Relaxed structures: Al8P2As3Sb3

In Al8P2As3Sb3, one Sb atom in 12 (site 1 of 3) was replaced by Se or Te. All runs used one cell of 64 atoms, in which the atoms and the lattice relaxed.

Se substituting for Sb (site 1 of 3) in Al8P2As3Sb3 (Cm), 1 in 12, relaxed in r2SCAN:
64
Lattice="-0.6194 -8.2067 7.0715 0.6189 -8.2068 -7.0716 13.3986 2.052 0.0077" pbc="T T T"
Al 13.842 -6.156 -6.96
Al 7.169 -6.156 -5.245
P 9.597 -6.155 -5.083
Al 3.95 -8.206 -4.348
P 6.324 -8.207 -4.205
P 6.309 -4.114 -4.205
Al 0.501 -10.219 -3.593
Al 0.5 -6.193 -3.593
As 2.953 -10.228 -3.339
As 2.952 -6.184 -3.341
Al 10.217 -10.273 -2.852
Al 10.214 -2.036 -2.853
Al 10.261 -6.155 -2.818
Sb 12.82 -10.25 -2.457
Se 12.826 -6.155 -2.47
Sb 12.818 -2.059 -2.458
Al 6.715 -12.309 -1.812
Al 6.732 -8.192 -1.821
Al 6.731 -4.118 -1.823
Sb 9.315 -12.315 -1.518
Sb 9.349 -8.209 -1.523
Sb 9.349 -4.101 -1.525
Al 3.493 -14.365 -0.957
Al 3.492 -10.262 -0.956
Al 3.484 -6.145 -0.957
Al 3.493 -2.055 -0.967
As 5.922 -2.063 -0.653
As 5.921 -14.362 -0.634
As 5.92 -10.247 -0.65
As 5.909 -6.154 -0.646
Al 13.218 -10.285 0.148
Al 13.209 -6.155 0.075
Al 13.214 -2.023 0.147
Sb 2.428 -8.205 0.229
Sb 2.449 -12.315 0.26
Sb 2.443 -4.095 0.262
Sb 2.453 -0.005 0.257
Al 9.865 -12.306 1.067
Al 9.858 -8.204 1.072
As 12.345 -8.2 1.141
Al 9.863 -4.106 1.07
As 12.348 -4.11 1.143
Al 9.864 -0.003 1.064
As 12.343 -12.343 1.223
As 12.341 0.034 1.223
Al 6.523 -10.258 1.808
Al 6.52 -6.149 1.811
Al 6.532 -2.055 1.805
P 8.931 -10.258 1.955
P 8.927 -6.153 1.956
P 8.938 -2.054 1.954
Al 3.309 -12.325 2.732
Al 3.306 -8.206 2.718
Al 3.305 -4.09 2.734
P 5.683 -8.206 2.856
P 5.683 -4.093 2.871
Al -0.076 -10.263 3.41
Al -0.074 -6.151 3.414
As 2.369 -10.263 3.711
As 2.372 -6.152 3.718
Al 9.601 -6.154 4.221
Sb 12.208 -6.155 4.589
Al 6.09 -8.207 5.252
Sb 8.691 -8.2 5.55

Se substituting for Sb (site 1 of 3) in Al8P2As3Sb3 (Cm), 1 in 12, relaxed in PBEsol:
64
Lattice="-0.6201 -8.1864 7.0615 0.6194 -8.1865 -7.0616 13.3728 2.0472 0.0043" pbc="T T T"
Al 13.806 -6.141 -6.957
Al 7.157 -6.141 -5.239
P 9.576 -6.139 -5.078
Al 3.955 -8.186 -4.346
P 6.324 -8.187 -4.201
P 6.306 -4.104 -4.201
Al 0.51 -10.189 -3.586
Al 0.509 -6.183 -3.587
As 2.958 -10.201 -3.336
As 2.957 -6.17 -3.338
Al 10.201 -10.249 -2.854
Al 10.198 -2.029 -2.855
Al 10.249 -6.14 -2.815
Sb 12.8 -10.227 -2.46
Se 12.8 -6.139 -2.472
Sb 12.798 -2.052 -2.461
Al 6.697 -12.279 -1.812
Al 6.717 -8.171 -1.821
Al 6.715 -4.108 -1.824
Sb 9.297 -12.286 -1.516
Sb 9.334 -8.191 -1.519
Sb 9.334 -4.089 -1.521
Al 3.482 -14.33 -0.952
Al 3.484 -10.237 -0.952
Al 3.474 -6.129 -0.953
Al 3.482 -2.05 -0.964
As 5.91 -14.327 -0.629
As 5.911 -10.222 -0.646
As 5.898 -6.139 -0.642
As 5.911 -2.058 -0.65
Al 13.181 -10.263 0.144
Al 13.17 -6.14 0.063
Al 13.176 -2.014 0.143
Sb 2.413 -8.185 0.23
Sb 2.433 -12.284 0.262
Sb 2.427 -4.085 0.264
Sb 2.438 -0.005 0.259
Al 9.843 -12.275 1.066
Al 9.837 -8.183 1.073
As 12.314 -8.181 1.137
Al 9.843 -4.096 1.07
As 12.319 -4.098 1.139
Al 9.841 -0.003 1.063
As 12.312 -12.315 1.222
As 12.309 0.037 1.223
Al 6.505 -10.234 1.804
Al 6.502 -6.133 1.808
Al 6.516 -2.05 1.8
P 8.906 -10.232 1.947
P 8.903 -6.137 1.948
P 8.914 -2.049 1.946
Al 3.309 -12.297 2.725
Al 3.307 -8.186 2.708
Al 3.305 -4.077 2.728
P 5.679 -8.185 2.849
P 5.679 -4.082 2.865
Al -0.064 -10.239 3.398
Al -0.061 -6.135 3.402
As 2.375 -10.238 3.703
As 2.379 -6.136 3.712
Al 9.586 -6.139 4.209
Sb 12.189 -6.14 4.572
Al 6.07 -8.186 5.241
Sb 8.672 -8.178 5.542

Te substituting for Sb (site 1 of 3) in Al8P2As3Sb3 (Cm), 1 in 12, relaxed in r2SCAN:
64
Lattice="-0.6207 -8.2272 7.089 0.6204 -8.2272 -7.0891 13.4283 2.057 0.0077" pbc="T T T"
Al 13.874 -6.17 -6.978
Al 7.167 -6.171 -5.277
P 9.59 -6.17 -5.13
Al 3.964 -8.227 -4.366
P 6.338 -8.228 -4.217
P 6.334 -4.117 -4.216
Al 0.563 -10.346 -3.673
Al 0.563 -6.108 -3.673
As 2.998 -10.272 -3.356
As 2.999 -6.182 -3.357
Al 10.235 -10.295 -2.861
Al 10.234 -2.045 -2.861
Al 10.144 -6.171 -2.845
Sb 12.843 -10.286 -2.465
Te 12.847 -6.17 -2.474
Sb 12.843 -2.054 -2.465
Al 6.729 -12.341 -1.818
Al 6.725 -8.224 -1.821
Al 6.727 -4.117 -1.821
Sb 9.334 -12.343 -1.524
Sb 9.338 -8.246 -1.517
Sb 9.34 -4.095 -1.518
Al 3.495 -14.4 -0.964
Al 3.493 -10.293 -0.957
Al 3.492 -6.159 -0.957
Al 3.495 -2.057 -0.967
As 5.924 -14.398 -0.646
As 5.922 -10.281 -0.648
As 5.921 -6.17 -0.647
As 5.924 -2.059 -0.65
Al 13.251 -10.293 0.133
Al 13.25 -2.047 0.133
Al 13.263 -6.17 0.207
Sb 2.454 -12.347 0.263
Sb 2.458 -8.227 0.251
Sb 2.453 -4.106 0.264
Sb 2.456 -0.001 0.256
Al 9.884 -12.331 1.067
Al 9.881 -8.221 1.079
Al 9.882 -4.119 1.078
Al 9.884 -0.009 1.065
As 12.372 -12.355 1.19
As 12.369 -8.236 1.182
As 12.371 -4.104 1.183
As 12.372 0.015 1.19
Al 6.541 -10.282 1.812
Al 6.541 -6.169 1.815
Al 6.546 -2.06 1.809
P 8.952 -10.281 1.96
P 8.951 -6.17 1.966
P 8.955 -2.06 1.96
Al 3.335 -12.34 2.735
Al 3.331 -8.227 2.739
Al 3.335 -4.115 2.736
P 5.708 -8.227 2.87
P 5.71 -4.11 2.875
Al -0.078 -10.284 3.446
Al -0.077 -6.17 3.448
As 2.376 -10.286 3.725
As 2.377 -6.168 3.727
Al 9.621 -6.17 4.237
Sb 12.231 -6.17 4.607
Al 6.107 -8.228 5.269
Sb 8.712 -8.224 5.563

Te substituting for Sb (site 1 of 3) in Al8P2As3Sb3 (Cm), 1 in 12, relaxed in PBEsol:
64
Lattice="-0.6197 -8.2084 7.0751 0.6193 -8.2085 -7.0752 13.3966 2.0525 0.0068" pbc="T T T"
Al 13.829 -6.156 -6.969
Al 7.15 -6.157 -5.266
P 9.563 -6.156 -5.124
Al 3.967 -8.208 -4.363
P 6.336 -8.209 -4.21
P 6.329 -4.108 -4.209
Al 0.572 -10.321 -3.667
Al 0.573 -6.096 -3.667
As 3.005 -10.247 -3.351
As 3.005 -6.17 -3.351
Al 10.213 -10.273 -2.861
Al 10.212 -2.039 -2.861
Al 10.123 -6.157 -2.84
Sb 12.816 -10.265 -2.465
Te 12.818 -6.156 -2.474
Sb 12.815 -2.047 -2.465
Al 6.71 -12.313 -1.815
Al 6.707 -8.204 -1.819
Al 6.709 -4.108 -1.819
Sb 9.314 -12.316 -1.518
Sb 9.319 -8.23 -1.51
Sb 9.321 -4.082 -1.511
Al 3.482 -14.367 -0.959
Al 3.48 -10.271 -0.951
Al 3.479 -6.143 -0.951
Al 3.482 -2.052 -0.963
As 5.91 -14.365 -0.64
As 5.908 -10.258 -0.643
As 5.907 -6.156 -0.641
As 5.91 -2.055 -0.645
Al 13.207 -10.272 0.132
Al 13.206 -2.039 0.132
Al 13.22 -6.156 0.201
Sb 2.436 -12.32 0.266
Sb 2.443 -8.208 0.252
Sb 2.435 -4.096 0.267
Sb 2.439 -0.001 0.258
Al 9.856 -12.302 1.068
Al 9.853 -8.202 1.082
Al 9.855 -4.11 1.081
Al 9.856 -0.009 1.067
As 12.334 -12.33 1.19
As 12.332 -8.22 1.182
As 12.334 -4.092 1.183
As 12.334 0.018 1.19
Al 6.521 -10.259 1.809
Al 6.521 -6.154 1.812
Al 6.526 -2.055 1.805
P 8.924 -10.257 1.951
P 8.922 -6.155 1.958
P 8.927 -2.056 1.951
Al 3.337 -12.314 2.727
Al 3.332 -8.208 2.729
Al 3.336 -4.103 2.728
P 5.704 -8.208 2.863
P 5.707 -4.1 2.869
Al -0.065 -10.262 3.434
Al -0.064 -6.156 3.436
As 2.383 -10.264 3.714
As 2.384 -6.154 3.717
Al 9.6 -6.156 4.223
Sb 12.207 -6.156 4.59
Al 6.088 -8.209 5.257
Sb 8.693 -8.204 5.555
